Relaxed structures from a DFT study of Zn on Ca's site in CaF2 (Fm-3m)

They can include metastable forms and reference structures, such as a clean host or a free molecule. Learned potentials proposed many of the starting structures, and made any amorphous part.

A periodic cell (Ca38F78Zn, charge -1, atomic moments summing to 0.7 μB), relaxed in r2SCAN:
117
Lattice="-8.1575 5.4383 8.1575 -8.1575 -8.1575 5.4383 8.1575 5.4383 8.1575" pbc="T T T"
F -1.434 -1.434 1.431
Ca -2.708 0 2.706
F -4.075 -4.076 4.072
F -4.083 -1.36 4.085
F -1.354 -1.357 4.107
F -4.08 1.365 4.078
F -1.357 1.354 4.117
F 1.359 1.355 4.117
Ca -5.45 -5.45 5.438
Ca -2.72 -2.716 5.432
Ca -5.438 0.006 5.439
Ca 0 0 5.45
Ca -2.716 2.716 5.442
Ca 2.719 2.717 5.444
F -6.724 4.006 6.723
F -4.077 -4.073 6.8
F -6.8 -4.047 6.794
F -6.795 -1.359 6.8
F -4.078 -1.359 6.796
F -1.365 -1.359 6.799
F -6.801 1.33 6.798
F -4.076 1.354 6.797
F -1.358 1.361 6.816
F 1.361 1.359 6.819
F -4.039 4.081 6.801
F -1.347 4.074 6.801
F 1.349 4.074 6.799
F 4.043 4.081 6.804
F -6.723 -6.727 6.873
Ca -8.155 -5.456 8.146
Ca -5.438 -2.724 8.156
Ca -8.157 -0.011 8.158
Ca -2.72 -0.001 8.162
Ca -5.449 2.731 8.156
Ca 0.001 2.716 8.168
Ca -2.706 5.439 8.159
F -9.518 -4.082 9.519
F -6.795 -4.082 9.522
F -4.08 -4.082 9.515
F -9.518 -1.378 9.52
F -6.797 -1.377 9.517
F -4.084 -1.358 9.513
F -1.355 -1.361 9.485
F -9.512 1.323 9.511
F -6.8 1.322 9.513
F -4.075 1.358 9.52
F -1.363 1.362 9.522
F 1.365 1.362 9.521
F -4.044 4.082 9.515
F -1.345 4.081 9.52
F 1.347 4.081 9.523
F 4.044 4.084 9.513
F -6.723 4.005 9.584
Ca -8.157 -2.729 10.874
Ca -2.708 -2.717 10.888
Ca -10.874 -0.004 10.875
Ca -5.44 -0.004 10.875
Ca -0.001 -0.011 10.894
Ca -8.155 2.731 10.859
Ca -2.717 2.724 10.879
Ca 2.717 2.724 10.88
Ca -5.45 5.438 10.864
Ca 0 5.449 10.88
F -12.201 -1.364 12.24
F -9.504 -1.361 12.231
F -6.812 -1.361 12.233
F -4.113 -1.362 12.239
F -1.436 -1.284 12.167
F -9.521 1.358 12.233
F -6.793 1.358 12.232
F -4.082 1.361 12.234
F -1.357 1.398 12.241
F 1.355 1.397 12.243
F -4.073 4.078 12.24
F -1.36 4.097 12.236
F 1.361 4.098 12.234
F -4.077 6.802 12.239
F -1.362 6.802 12.232
F 1.361 6.802 12.235
F -6.801 4.08 12.269
Ca -5.451 -2.718 13.595
Ca -8.158 0.005 13.586
Ca -2.707 -0.011 13.599
Ca -5.437 2.721 13.591
Ca 0 2.731 13.596
Ca -2.719 5.444 13.597
Ca -0.001 8.174 13.606
F -12.199 -1.361 14.95
F -9.517 1.361 14.936
F -6.799 1.359 14.937
F -1.433 9.448 14.881
F -9.505 -1.354 14.955
F -6.809 -1.354 14.952
F -4.117 -1.361 14.953
F -1.431 -1.289 15.027
F -4.08 1.366 14.956
F -1.356 1.39 14.955
F -6.792 4.079 14.955
F -4.079 4.079 14.957
F -1.362 4.08 14.954
F -4.08 6.793 14.954
F -1.357 6.768 14.96
Ca -10.875 0.003 16.31
Ca -5.441 0.004 16.311
Ca -8.157 2.72 16.304
Ca -2.719 2.714 16.314
Ca -5.437 5.436 16.322
Ca -2.708 8.169 16.316
Zn -0.004 10.87 16.307
F -9.516 1.365 17.638
F -6.8 1.366 17.636
F -6.803 4.077 17.647
F -4.077 1.355 17.675
F -4.073 4.08 17.669
F -4.082 6.796 17.681
Ca -5.449 2.72 19.047
F -6.725 4.152 20.322

A periodic cell (Ca38F78Zn, charge +1, atomic moments summing to 0.9 μB), relaxed in r2SCAN:
117
Lattice="-8.1575 5.4383 8.1575 -8.1575 -8.1575 5.4383 8.1575 5.4383 8.1575" pbc="T T T"
F -1.339 -1.346 1.285
Ca -2.715 -0.005 2.716
F 1.355 1.353 3.843
F -4.039 -4.04 4.041
F -1.345 -1.349 4.045
F -4.075 -1.354 4.075
F -4.075 1.352 4.075
F -1.367 1.372 4.091
Ca -5.325 -5.326 5.383
Ca -2.692 -2.693 5.434
Ca -5.442 0.001 5.434
Ca -0.002 -0.006 5.424
Ca 2.716 2.716 5.406
Ca -2.731 2.707 5.454
F -6.968 -6.973 5.899
F 1.355 1.355 6.714
F -9.408 -6.883 6.801
F -6.777 -4.2 6.8
F -4.05 -4.05 6.787
F -6.8 -1.391 6.796
F -4.081 -1.354 6.791
F -1.351 -1.353 6.795
F -6.803 1.398 6.796
F -4.105 1.373 6.806
F -1.363 1.354 6.792
F -4.122 4.073 6.807
F -1.386 4.086 6.795
F 1.359 4.074 6.78
F 4.072 4.061 6.776
F -6.938 4.221 6.891
Ca -2.742 0.008 8.147
Ca -0.007 2.729 8.13
Ca 2.727 5.43 8.144
Ca -8.238 -5.389 8.184
Ca -5.438 -2.717 8.163
Ca -8.154 0.003 8.156
Ca -5.483 2.75 8.171
Ca -2.728 5.439 8.157
F -9.534 -4.065 9.521
F -6.821 -4.079 9.512
F -4.083 -4.089 9.501
F -9.515 -1.354 9.51
F -4.078 -1.368 9.518
F -6.793 -1.348 9.513
F -1.37 -1.349 9.531
F -9.519 1.376 9.514
F -6.806 1.393 9.524
F -4.097 1.37 9.515
F -1.379 1.37 9.503
F 1.341 1.357 9.477
F -4.09 4.071 9.518
F -1.368 4.078 9.509
F 1.358 4.077 9.501
F 4.097 4.07 9.505
F -6.873 4.184 9.536
Ca -0.056 0.046 10.844
Ca 2.717 2.74 10.85
Ca -8.157 -2.706 10.884
Ca -2.717 -2.73 10.877
Ca -10.854 0.001 10.86
Ca -5.429 0.001 10.88
Ca -8.152 2.718 10.883
Ca -2.72 2.702 10.876
Ca -5.387 5.351 10.912
Ca -0.005 5.433 10.871
F -12.219 -1.352 12.23
F -9.511 -1.357 12.239
F -6.779 -1.361 12.238
F -4.024 -1.37 12.232
F -4.061 1.334 12.249
F -1.36 1.318 12.235
F -9.507 1.364 12.243
F -6.79 1.357 12.242
F 1.369 1.373 12.216
F -4.064 4.046 12.243
F -1.356 4.052 12.233
F 1.36 4.077 12.228
F -4.082 6.768 12.237
F -1.363 6.793 12.234
F 1.35 6.796 12.239
F -1.215 -1.493 12.314
F -6.779 4.064 12.275
Ca -8.156 -0.002 13.602
Ca -2.681 -0.048 13.602
Ca -5.426 2.685 13.621
Ca 0.005 2.711 13.588
Ca -2.708 5.422 13.6
Ca -0.009 8.154 13.597
F -1.36 1.345 14.947
F -4.092 6.783 14.94
F -9.565 -1.361 14.956
F -6.797 -1.37 14.95
F -4.047 -1.376 14.953
F -12.365 -1.341 14.967
F -4.057 1.331 14.959
F -9.51 1.361 14.97
F -6.796 1.352 14.979
F -6.803 4.07 15.002
F -4.08 4.068 14.957
F -1.348 4.067 14.951
F -1.367 6.79 14.955
F -1.377 9.502 14.994
Ca -10.882 -0.004 16.321
Ca -5.435 -0.021 16.31
Ca -8.165 2.708 16.331
Ca -2.724 2.723 16.306
Ca -5.44 5.436 16.306
Ca -2.756 8.12 16.303
Zn -0.234 10.639 16.292
F -6.787 1.349 17.704
F -4.071 1.341 17.672
F -9.522 1.355 17.695
F -4.084 4.065 17.669
F -4.096 6.779 17.668
F -6.797 4.078 17.771
Ca -5.393 2.662 19.013
F -6.693 4.184 20.27

A periodic cell (Ca38F78Zn), relaxed in r2SCAN:
117
Lattice="-8.1575 5.4383 8.1575 -8.1575 -8.1575 5.4383 8.1575 5.4383 8.1575" pbc="T T T"
F -1.198 -1.192 1.191
Ca -2.699 0.022 2.698
F -1.368 -1.366 4.023
F 1.355 1.353 4.033
F -4.086 -4.085 4.077
F -4.079 -1.354 4.077
F -4.08 1.359 4.076
F -1.364 1.355 4.116
Ca -5.465 -5.462 5.425
Ca -2.727 -2.722 5.432
Ca -5.441 -0.001 5.44
Ca -0.011 -0.008 5.439
Ca -2.734 2.717 5.446
Ca 2.71 2.711 5.431
F -6.963 -6.953 6.666
F -6.799 -4.131 6.803
F -4.09 -4.088 6.791
F -6.806 -1.365 6.802
F -4.082 -1.366 6.797
F -1.366 -1.365 6.8
F -6.798 1.396 6.797
F -4.087 1.354 6.808
F -1.366 1.355 6.814
F 1.353 1.351 6.783
F -4.141 4.072 6.8
F -1.39 4.075 6.805
F 1.337 4.073 6.798
F 4.04 4.079 6.8
F -6.958 4.206 6.946
Ca -8.183 -5.458 8.148
Ca -5.443 -2.729 8.157
Ca -8.162 -0.002 8.161
Ca -2.726 -0.008 8.166
Ca -5.459 2.727 8.178
Ca -0.004 2.71 8.162
Ca -2.733 5.433 8.159
Ca 2.715 5.43 8.162
F -9.526 -4.081 9.518
F -6.808 -4.088 9.517
F -4.082 -4.087 9.518
F -6.799 -1.374 9.52
F -4.083 -1.374 9.52
F -9.523 -1.343 9.521
F -6.799 1.326 9.52
F -1.359 1.346 9.529
F -9.518 1.421 9.516
F -4.084 1.354 9.522
F 1.358 1.351 9.519
F -4.053 4.07 9.52
F -1.349 4.07 9.519
F 1.376 4.071 9.521
F 4.138 4.074 9.522
F -1.367 -1.363 9.565
F -6.745 4.03 9.558
Ca -8.165 -2.726 10.876
Ca -2.708 -2.744 10.894
Ca -10.877 0.011 10.872
Ca -5.433 -0.012 10.884
Ca 0.012 -0.027 10.898
Ca -8.136 2.739 10.855
Ca -2.72 2.7 10.885
Ca 2.726 2.716 10.875
Ca -5.46 5.411 10.863
Ca -0.005 5.434 10.88
F -12.227 -1.361 12.239
F -9.514 -1.362 12.236
F -6.786 -1.367 12.241
F -4.033 -1.366 12.238
F -4.079 1.345 12.249
F -1.36 1.296 12.239
F -9.516 1.365 12.23
F -6.8 1.358 12.235
F 1.355 1.366 12.238
F -4.087 4.064 12.233
F -1.362 4.051 12.239
F 1.359 4.077 12.235
F -4.093 6.784 12.23
F -1.368 6.789 12.237
F 1.349 6.795 12.243
F -6.807 4.078 12.265
F -1.228 -1.521 12.391
Ca -8.164 -0.001 13.595
Ca -2.708 -0.023 13.62
Ca -5.441 2.708 13.602
Ca -0.001 2.708 13.598
Ca -2.729 5.427 13.589
Ca -0.027 8.164 13.612
F -9.526 1.356 14.942
F -4.077 6.797 14.948
F -1.42 9.458 14.888
F -12.298 -1.364 14.954
F -9.548 -1.368 14.954
F -6.821 -1.364 14.956
F -4.119 -1.368 14.956
F -1.419 -1.298 15.014
F -6.808 1.356 14.977
F -4.078 1.35 14.966
F -1.361 1.383 14.958
F -6.803 4.075 14.963
F -4.084 4.074 14.961
F -1.361 4.074 14.955
F -1.361 6.764 14.959
Ca -10.892 -0.01 16.31
Ca -5.45 -0.002 16.325
Ca -8.167 2.714 16.321
Ca -2.728 2.717 16.326
Ca -5.438 5.439 16.319
Ca -2.703 8.177 16.288
F -9.526 1.353 17.643
F -6.805 1.353 17.727
F -4.096 1.363 17.69
F -6.807 4.071 17.668
F -4.088 4.08 17.684
F -4.075 6.804 17.667
Ca -5.465 2.732 19.055
F -6.788 4.087 20.383
Zn -8.141 2.727 21.735

A periodic cell (Ca38F78Zn), relaxed in r2SCAN:
117
Lattice="-8.1575 5.4383 8.1575 -8.1575 -8.1575 5.4383 8.1575 5.4383 8.1575" pbc="T T T"
F -1.293 -1.294 1.297
Ca -2.695 -0.001 2.692
F -4.084 -4.086 4.079
F -4.071 -1.358 4.074
F -1.36 -1.36 4.062
F -4.068 1.357 4.07
F -1.36 1.358 4.066
F 1.361 1.361 4.058
Zn -8.148 -8.146 5.447
Ca -5.463 -5.46 5.436
Ca -2.725 -2.724 5.437
Ca -5.435 0.003 5.434
Ca 0.002 -0.003 5.43
Ca -2.723 2.718 5.436
Ca 2.724 2.718 5.437
F -6.864 -6.864 6.731
F -6.793 -4.096 6.801
F -4.087 -4.086 6.8
F -6.8 -1.36 6.8
F -4.079 -1.359 6.798
F -1.36 -1.359 6.8
F -6.794 1.379 6.794
F -4.088 1.367 6.8
F -1.359 1.359 6.792
F 1.36 1.358 6.792
F -4.099 4.077 6.796
F -1.366 4.077 6.8
F 1.365 4.078 6.798
F 4.094 4.079 6.799
F -6.869 4.152 6.868
Ca -8.159 -5.462 8.132
Ca -5.433 -2.721 8.163
Ca -8.158 0.011 8.157
Ca -2.726 0.005 8.16
Ca -5.467 2.744 8.158
Ca 0.001 2.713 8.163
Ca 2.73 5.438 8.16
F -9.515 -4.086 9.51
F -6.799 -4.088 9.512
F -4.071 -4.077 9.526
F -9.518 -1.355 9.518
F -6.796 -1.354 9.516
F -4.072 -1.36 9.528
F -1.36 -1.355 9.534
F -9.516 1.377 9.517
F -6.797 1.375 9.519
F -4.085 1.369 9.514
F -1.359 1.351 9.525
F 1.362 1.351 9.522
F -6.855 4.139 9.459
F -4.097 4.078 9.519
F -1.363 4.079 9.516
F 1.363 4.079 9.52
F 4.099 4.076 9.517
Ca -8.157 -2.724 10.872
Ca -2.689 -2.722 10.902
Ca -10.879 0.004 10.875
Ca -5.435 0.004 10.877
Ca 0.004 -0.025 10.903
Ca -8.156 2.743 10.85
Ca -2.721 2.713 10.877
Ca 2.723 2.716 10.878
Ca -5.466 5.434 10.855
Ca -0.001 5.443 10.883
F -12.251 -1.357 12.237
F -9.519 -1.36 12.234
F -6.792 -1.36 12.238
F -4.055 -1.359 12.235
F -4.07 1.349 12.241
F -1.359 1.339 12.235
F 1.36 1.346 12.237
F -9.518 1.368 12.231
F -6.797 1.367 12.23
F -6.796 4.074 12.224
F -4.084 4.077 12.227
F -1.361 4.071 12.238
F 1.362 4.075 12.237
F -4.088 6.793 12.227
F -1.36 6.805 12.241
F 1.357 6.806 12.245
F -1.289 -1.429 12.309
Ca -10.886 -2.719 13.594
Ca -8.158 0.006 13.591
Ca -2.69 -0.026 13.601
Ca -5.432 2.712 13.595
Ca 0.001 2.708 13.597
Ca -2.723 5.44 13.592
Ca -0.005 8.184 13.624
F -1.298 -1.417 14.902
F -12.257 -1.36 14.956
F -9.525 -1.359 14.956
F -6.793 -1.358 14.954
F -4.063 -1.359 14.958
F -1.362 1.345 14.96
F -9.518 1.361 14.959
F -6.798 1.36 14.964
F -4.069 1.352 14.956
F -6.797 4.077 14.954
F -4.079 4.077 14.956
F -1.356 4.077 14.954
F -4.07 6.804 14.953
F -1.362 6.808 14.954
F -1.303 9.573 15.012
Ca -10.88 0.002 16.318
Ca -5.435 -0.001 16.319
Ca -8.16 2.721 16.324
Ca -2.723 2.716 16.32
Ca -5.431 5.443 16.316
Ca -2.69 8.182 16.313
F -9.518 1.358 17.689
F -6.795 1.361 17.694
F -4.089 1.362 17.685
F -6.796 4.079 17.688
F -4.085 4.078 17.68
F -4.071 6.806 17.674
Ca -5.462 2.724 19.062
F -6.85 4.027 20.448

A periodic cell (Ca19F40Zn, charge +2), relaxed in HSE06:
60
Lattice="-2.7192 5.4383 8.1575 8.1575 5.4383 2.7192 -8.1575 5.4383 -2.7192" pbc="T T T"
F -4.122 4.081 -1.333
F -4.353 6.853 -1.32
Ca -2.676 2.711 -0.043
Ca -0.011 5.443 0.048
Ca -5.376 5.319 0.108
Ca -2.798 8.095 0.077
Zn -0.283 10.417 0.198
F -6.814 6.759 1.135
F 1.416 3.946 1.375
F -4.035 4.036 1.417
F -1.349 3.979 1.369
F -4.081 6.734 1.395
F 1.368 6.846 1.389
F -1.435 9.351 1.444
F -4.093 9.513 1.366
F 1.204 9.776 1.376
F -1.336 6.707 1.534
Ca 2.784 5.464 2.729
Ca -5.433 8.149 2.688
Ca -0.063 2.754 2.771
Ca -2.726 5.397 2.783
Ca 0.003 8.113 2.835
Ca -2.727 10.882 2.751
F 7.211 6.527 4.033
F 1.384 4.026 4.051
F -1.331 4.104 4.119
F 1.439 6.739 4.107
F 4.232 6.8 4.078
F -4.04 6.862 4.052
F -6.8 9.519 4.101
F 1.374 9.457 4.106
F -4.156 9.596 4.053
F -1.381 9.555 4.09
F -4.121 12.257 4.132
F -1.403 12.287 4.074
F -9.578 9.611 4.174
F -1.309 6.851 4.448
Ca 0.144 5.307 5.398
Ca -2.874 8.35 5.379
Ca -0.005 10.91 5.403
Ca 2.766 8.147 5.466
Ca -5.517 10.932 5.464
Ca -2.741 13.608 5.502
F -1.396 6.787 6.598
F 1.343 12.289 6.722
F -4.009 6.874 6.785
F 1.255 6.861 6.824
F -1.339 9.463 6.811
F -4.118 9.618 6.804
F 1.459 9.643 6.764
F -1.394 12.229 6.816
F 4.109 9.536 6.893
F -4.181 12.284 6.878
F -1.476 6.705 8.008
Ca 0.243 8.452 8.146
Ca -0.016 13.611 8.147
Ca 2.803 10.993 8.168
F 1.488 9.6 9.544
F 1.372 12.272 9.486
F 4.11 9.576 9.672

A periodic cell (Ca19F40Zn, charge +1, net moment 1 μB), relaxed in HSE06:
60
Lattice="-2.7192 5.4383 8.1575 8.1575 5.4383 2.7192 -8.1575 5.4383 -2.7192" pbc="T T T"
F -4.064 4.062 -1.337
F -4.231 6.819 -1.319
Ca -2.651 2.664 0.018
Ca 0.002 5.444 0.018
Ca -2.76 8.119 0.036
Zn -0.233 10.623 -0.016
Ca -5.372 5.328 0.054
F 1.198 1.2 0.453
F -6.802 6.786 1.109
F -1.334 9.53 1.299
F -4.03 4.04 1.39
F 1.384 3.968 1.381
F -1.352 4.085 1.383
F -4.086 6.757 1.405
F -1.355 6.808 1.422
F 1.377 6.785 1.376
F -4.068 9.5 1.372
F 1.297 9.598 1.393
Ca 2.743 5.442 2.73
Ca -5.445 8.163 2.704
Ca 0.018 8.161 2.748
Ca -2.709 10.889 2.731
Ca -0.076 2.771 2.756
Ca -2.711 5.45 2.769
F -1.352 4.092 4.136
F 1.357 4.073 4.09
F 6.914 6.719 4.102
F -4.081 6.841 4.113
F 1.388 6.784 4.093
F 4.129 6.78 4.078
F -6.843 9.52 4.096
F -4.114 9.542 4.081
F -1.366 9.53 4.055
F 1.378 9.5 4.114
F -4.071 12.243 4.108
F -1.371 12.267 4.109
F -1.346 6.817 4.189
F -9.657 9.674 4.186
Ca 0.047 5.412 5.446
Ca -2.765 8.227 5.424
Ca 0 10.91 5.41
Ca 2.757 8.148 5.454
Ca -5.465 10.88 5.455
Ca -2.744 13.607 5.48
F 1.343 12.267 6.722
F 1.379 6.826 6.82
F -1.259 6.928 6.754
F -4.079 9.489 6.815
F 4.097 9.537 6.839
F -1.339 9.579 6.789
F 1.409 9.578 6.784
F -4.142 12.215 6.838
F -1.382 12.304 6.822
F -3.931 6.671 6.886
Ca 0.125 8.304 8.126
Ca 2.749 10.919 8.162
Ca -0.033 13.636 8.178
F 1.399 9.556 9.527
F 1.404 12.26 9.493
F 4.056 9.496 9.578

A periodic cell (Ca19F40Zn), relaxed in HSE06:
60
Lattice="-2.7192 5.4383 8.1575 8.1575 5.4383 2.7192 -8.1575 5.4383 -2.7192" pbc="T T T"
F -6.958 6.621 -1.529
F -4.138 6.81 -1.354
Ca -2.697 2.704 0.024
Ca -5.448 5.412 -0.021
Ca -2.719 8.167 -0.026
F -1.199 9.691 1.201
F -4.076 4.069 1.345
F -6.786 6.814 1.291
F -1.355 6.882 1.342
F 1.345 3.996 1.354
F -1.36 4.146 1.382
F 4.039 4.084 1.363
F 1.382 6.732 1.359
F -4.08 6.791 1.378
F 1.437 9.429 1.428
F -4.013 9.504 1.37
Ca -0.024 2.71 2.716
Ca 2.723 5.421 2.724
Zn 8.149 5.437 2.722
Ca -2.725 5.459 2.721
Ca -5.439 8.159 2.718
Ca 0.025 8.174 2.699
Ca -2.701 10.905 2.71
F -1.365 6.795 4.034
F -1.366 9.509 4.019
F -1.352 4.07 4.138
F 1.378 4.089 4.079
F -4.09 6.815 4.144
F 1.347 6.811 4.076
F 4.047 6.783 4.072
F -6.864 9.503 4.067
F -4.098 9.528 4.076
F 1.354 9.535 4.112
F -1.354 12.235 4.118
F -4.063 12.251 4.08
F 6.733 6.883 4.153
F -9.682 9.702 4.242
Ca -0.018 5.469 5.448
Ca -2.693 8.15 5.438
Ca 2.72 8.16 5.437
Ca -5.44 10.86 5.432
Ca 0.007 10.898 5.435
Ca -2.744 13.615 5.458
F -1.285 6.896 6.711
F 1.396 6.783 6.803
F -4.064 9.435 6.801
F -6.756 9.522 6.792
F 1.358 9.507 6.811
F 4.085 9.536 6.765
F -1.359 9.591 6.775
F -4.1 12.172 6.795
F 1.361 12.23 6.778
F -1.364 12.326 6.812
F -3.914 6.623 6.959
Ca -0.021 8.142 8.13
Ca -2.719 10.879 8.156
Ca 2.729 10.851 8.175
Ca -0.001 13.608 8.182
F 4.002 9.433 9.452
F 1.421 12.248 9.509

A periodic cell (Ca19F40Zn, charge -1, net moment 1 μB), relaxed in HSE06:
60
Lattice="-2.7192 5.4383 8.1575 8.1575 5.4383 2.7192 -8.1575 5.4383 -2.7192" pbc="T T T"
F -6.715 6.876 -1.272
Ca -2.709 2.704 -0.008
Ca -5.443 5.439 -0.016
Ca -2.709 8.177 -0.009
F -4.082 4.072 1.341
F -1.365 4.097 1.338
F -4.082 6.802 1.34
F -1.364 6.786 1.338
F 1.339 4.096 1.363
F 4.04 4.089 1.371
F -6.798 6.797 1.398
F 1.339 6.784 1.364
F 4.039 6.797 1.371
F -1.445 9.446 1.438
F 1.439 9.445 1.441
F -4.116 9.522 1.358
Ca -0.007 2.703 2.708
Ca -2.722 5.439 2.693
Ca 2.695 5.442 2.721
Ca -5.438 8.159 2.718
Ca -0.007 8.178 2.709
Ca -2.703 10.88 2.713
F -1.371 4.084 4.037
F -4.078 6.797 4.04
F -1.372 6.792 4.04
F -9.43 9.443 3.996
F 1.342 4.079 4.081
F 1.342 6.808 4.081
F 4.042 6.79 4.079
F -6.759 9.522 4.078
F -4.06 9.517 4.074
F -1.347 9.522 4.117
F 1.361 9.529 4.115
F -4.06 12.247 4.074
F -1.346 12.231 4.117
F 6.715 6.875 4.157
Ca -0.014 5.441 5.443
Ca -2.711 8.141 5.447
Ca 2.719 8.159 5.437
Ca -5.413 10.88 5.434
Ca -2.711 13.615 5.446
Ca 0.003 10.877 5.462
F -4.16 6.874 6.711
F -1.278 6.871 6.72
F 1.396 6.79 6.796
F -6.758 9.527 6.785
F -4.057 9.534 6.792
F -1.353 9.533 6.817
F 1.364 9.51 6.815
F 4.078 9.528 6.76
F -6.756 12.235 6.784
F -4.058 12.223 6.791
F -1.354 12.222 6.818
F 1.363 12.24 6.815
Zn -2.722 5.438 8.154
Ca -0.009 8.141 8.165
Ca -2.719 10.879 8.157
Ca 2.725 10.878 8.171
Ca -0.009 13.616 8.164
F 4.001 9.446 9.434

A periodic cell (Ca19F40Zn, charge -2), relaxed in HSE06:
60
Lattice="-2.7192 5.4383 8.1575 8.1575 5.4383 2.7192 -8.1575 5.4383 -2.7192" pbc="T T T"
F -6.575 7.005 -1.123
Ca -2.717 2.706 -0.017
Ca -5.436 5.44 -0.001
Ca 0.002 5.439 0.001
Ca -2.718 8.172 -0.017
F -4.089 4.071 1.319
F -1.373 4.12 1.304
F -4.089 6.808 1.32
F -1.373 6.758 1.304
F 1.305 4.119 1.376
F 3.99 4.096 1.387
F 1.305 6.759 1.375
F 3.991 6.782 1.387
F -4.176 9.534 1.353
F -6.803 6.783 1.457
F -1.599 9.307 1.587
F 1.585 9.31 1.599
Ca -0.017 2.705 2.719
Ca -2.716 5.439 2.658
Ca 2.659 5.439 2.719
Zn 8.155 5.437 2.719
Ca -5.437 8.159 2.72
Ca -0.017 8.173 2.72
Ca -2.716 10.877 2.722
F -9.277 9.31 3.856
F -1.385 4.096 3.991
F -4.07 6.783 3.981
F -1.385 6.783 3.991
F 1.32 4.071 4.091
F 1.321 6.808 4.091
F 3.982 6.783 4.073
F -6.699 9.534 4.086
F -4.037 9.509 4.068
F -4.038 12.246 4.068
F -1.331 9.535 4.169
F 1.354 9.534 4.177
F -1.331 12.221 4.169
F 6.56 7.008 4.304
Ca -0.001 5.44 5.437
Ca -2.7 8.144 5.439
Ca 2.721 8.159 5.439
Ca -5.376 10.878 5.441
Ca -2.7 13.611 5.439
Ca 0 10.878 5.5
F -4.302 7.008 6.559
F -1.122 7.005 6.577
F 4.087 9.534 6.699
F 1.458 6.784 6.806
F -6.708 9.535 6.772
F 1.372 9.509 6.839
F -4.021 9.558 6.784
F -6.708 12.221 6.772
F -4.022 12.196 6.784
F 1.372 12.246 6.838
F -1.343 9.557 6.855
F -1.343 12.197 6.854
Ca 0.001 8.144 8.177
Ca 2.718 10.878 8.159
Ca 0.001 13.611 8.177
F 3.854 9.307 9.277

A periodic cell (Ca19F40Zn, charge +2), relaxed in DD-RSH-CAM:
60
Lattice="-2.7192 5.4383 8.1575 8.1575 5.4383 2.7192 -8.1575 5.4383 -2.7192" pbc="T T T"
F -4.124 4.093 -1.343
F -4.349 6.865 -1.315
Ca -2.676 2.719 -0.053
Ca -0.011 5.438 0.033
Ca -5.374 5.32 0.116
Ca -2.795 8.086 0.081
Zn -0.297 10.384 0.203
F -6.816 6.762 1.144
F 1.421 3.939 1.371
F -4.028 4.046 1.418
F -1.343 3.975 1.372
F -4.083 6.734 1.402
F 1.37 6.84 1.395
F -1.437 9.345 1.444
F -4.096 9.512 1.369
F 1.181 9.775 1.388
F -1.34 6.703 1.488
Ca 2.793 5.473 2.731
Ca -5.441 8.157 2.685
Ca -0.067 2.752 2.782
Ca -2.71 5.42 2.793
Ca -0.01 8.103 2.836
Ca -2.727 10.879 2.754
F 1.376 4.042 4.048
F 7.229 6.496 4.027
F -1.33 4.093 4.133
F 1.446 6.747 4.112
F 4.242 6.802 4.074
F -4.058 6.869 4.062
F -6.82 9.535 4.089
F 1.374 9.46 4.109
F -4.156 9.587 4.054
F -1.382 9.558 4.094
F -4.133 12.26 4.119
F -1.406 12.284 4.072
F -9.617 9.63 4.207
F -1.319 6.835 4.336
Ca 0.133 5.331 5.374
Ca -2.856 8.334 5.36
Ca -0.004 10.914 5.403
Ca 2.773 8.161 5.462
Ca -5.509 10.927 5.454
Ca -2.747 13.601 5.504
F -1.396 6.782 6.705
F 1.336 12.302 6.722
F -3.985 6.858 6.788
F 1.236 6.875 6.822
F -1.318 9.438 6.809
F -4.109 9.597 6.792
F 1.472 9.655 6.772
F -1.398 12.231 6.813
F 4.119 9.546 6.894
F -4.189 12.269 6.861
F -1.46 6.697 8.033
Ca -0.02 13.608 8.142
Ca 0.267 8.473 8.157
Ca 2.81 10.997 8.174
F 1.386 12.285 9.48
F 1.49 9.617 9.55
F 4.094 9.55 9.685

A periodic cell (Ca19F40Zn, charge +1, net moment 1 μB), relaxed in DD-RSH-CAM:
60
Lattice="-2.7192 5.4383 8.1575 8.1575 5.4383 2.7192 -8.1575 5.4383 -2.7192" pbc="T T T"
F -4.062 4.064 -1.33
F -4.236 6.814 -1.321
Ca -2.647 2.666 0.023
Ca -0.004 5.445 0.018
Ca -2.763 8.123 0.032
Zn -0.243 10.614 -0.036
Ca -5.363 5.32 0.071
F 1.183 1.182 0.412
F -6.798 6.791 1.108
F -1.321 9.543 1.279
F -4.027 4.041 1.398
F 1.381 3.961 1.38
F -1.351 4.09 1.391
F -4.085 6.758 1.408
F -1.357 6.816 1.414
F 1.379 6.782 1.376
F -4.064 9.499 1.373
F 1.306 9.594 1.394
Ca 2.745 5.439 2.734
Ca -5.44 8.169 2.711
Ca 0.017 8.165 2.745
Ca -2.703 10.89 2.726
Ca -0.086 2.782 2.775
Ca -2.71 5.458 2.776
F -1.355 4.095 4.145
F 1.354 4.076 4.098
F 6.916 6.73 4.106
F -4.086 6.84 4.119
F 1.389 6.786 4.092
F 4.13 6.78 4.078
F -6.85 9.526 4.096
F -4.107 9.543 4.085
F -1.365 9.533 4.052
F 1.382 9.499 4.116
F -4.075 12.241 4.104
F -1.372 12.271 4.113
F -1.345 6.818 4.175
F -9.672 9.671 4.192
Ca 0.041 5.424 5.444
Ca -2.757 8.219 5.416
Ca 0.003 10.91 5.405
Ca 2.759 8.148 5.455
Ca -5.463 10.874 5.455
Ca -2.752 13.605 5.476
F 1.34 12.268 6.718
F 1.38 6.827 6.819
F -1.26 6.929 6.775
F -4.072 9.48 6.814
F 4.097 9.538 6.839
F -1.336 9.58 6.787
F 1.406 9.575 6.783
F -4.144 12.214 6.835
F -1.383 12.303 6.824
F -3.936 6.657 6.889
Ca 0.129 8.304 8.123
Ca 2.747 10.911 8.159
Ca -0.028 13.638 8.182
F 1.395 9.555 9.525
F 1.409 12.258 9.496
F 4.055 9.494 9.576
